Crystal record: Ag4SeTe (Pc)

The starting structure is that of Ag2Te (P2_1/c), with half of the Te replaced by Se in one ordered arrangement.

Method
VASP relaxed the cell in r2SCAN, with PBE PAW potentials (Se, Ag, Te), a 450 eV cutoff, Gaussian smearing of 0.02 eV. A copy was also relaxed with PBEsol (VASP).

Computing times, on virtual CPUs of a shared server
Method | k-points | One run
r2SCAN (VASP) | 4×6×3 | not given
r2SCAN (GPAW) | 4×6×3 | 19 min on 8 CPUs
PBEsol (VASP) | 4×6×3 | not given
SCAN (VASP) | 4×6×3 | not given
HSE06@PBE (GPAW) | 2×3×2 | 4.8 min on 4 CPUs
One run is the wall time to compute the 12-atom cell from scratch, at fixed geometry with those k-points, plus any analysis of its bands, orbitals and charges, which differs between methods.

Spin-orbit coupling is left out of the properties listed below, though the crystal holds Te.

Structure
The crystal is monoclinic (Pc). Its primitive cell in extended XYZ format, in Å:
12
Lattice="7.8064 0 -0.1128 0 4.4584 0 -4.7735 0 7.5905" pbc="T T T"
Se -0.475 0.323 3.908
Se 1.911 4.135 0.113
Ag 5.992 2.638 2.579
Ag -0.473 0.588 1.201
Ag -2.86 3.871 4.996
Ag 3.605 1.82 6.375
Ag 2 4.162 4.996
Ag -1.324 1.572 6.287
Ag 1.063 2.887 2.492
Ag 4.387 0.297 1.201
Te 0.993 2.746 7.256
Te 3.379 1.713 3.461

Properties
Property | r2SCAN | PBEsol
Band gap (eV) | 0.13 | 0.08
Formation energy (eV/atom) | −0.100 | −0.032
Volume per atom (Å³) | 21.81 | 20.66
Bulk modulus (GPa) | n/a | 72
Shear modulus (GPa) | n/a | 15
Debye temperature from elasticity (K) | n/a | 162
Highest TO phonon at Γ (cm⁻¹) | n/a | 163

Stability
At 0 K, PBEsol finds no imaginary vibration at the zone centre. The machine-learned potential PET-MAD-S 1.6 relaxes the crystal into a higher symmetry, or very nearly so.